Computed properties of CoNiC2 (Amm2)

This crystal was modelled from CoCuC2 (Amm2; itself made from NiB by substitution) by replacing Cu by Ni.

VASP relaxed the cell in PBE, with PBE PAW potentials (C, Co, Ni), a 520 eV cutoff, Gaussian smearing of 0.1 eV. A copy was also relaxed with the machine-learned potential MACE-MPA-0.

Computing times, on virtual CPUs of a shared server
Method | k-points | One run
PBE (VASP) | 14×10×10 | 68 s on 1 CPU
MACE-MPA-0 | n/a | under 1 s on 1 CPU
One run is the wall time to compute the 4-atom cell from scratch, at fixed geometry with those k-points, plus any analysis of its bands, orbitals and charges, which differs between methods.

A machine-learned potential finds that this structure, once disturbed, distorts and gains at least 125 meV per atom. The density of states is a broadened average over interpolated bands, and can be 20% or more from the value at the Fermi level itself. The properties listed below are for a state with no moment on Co or Ni. The formation energy's elemental references include diamond-cubic C. The Fermi velocity is from interpolated bands, which at times puts it 10 to 20% too low.

Orthorhombic, Amm2 (No. 38), with a = 2.533 Å, b = 3.674 Å, c = 6.941 Å
C 2b (1/2, 0, 0.555), 2a (0, 0, 0.443)
Co 2b (1/2, 0, 0.834)
Ni 2a (0, 0, 0.168)

At 0 K, MACE-MPA-0 finds it unstable, with imaginary vibration at the zone centre (down to 81i cm⁻¹). In PBE it is unstable against its elements.

Formation energy (eV/atom): PBE gives 0.585, MACE-MPA-0 gives 0.620
Volume per atom (Å³): PBE gives 8.07, MACE-MPA-0 gives 7.80
Density of states at E_F (states/eV per atom): PBE gives 0.75
Mean Fermi velocity (10⁵ m/s): PBE gives 2.6

It has no band gap in PBE, and the states at the Fermi level are mainly Co d and Ni d.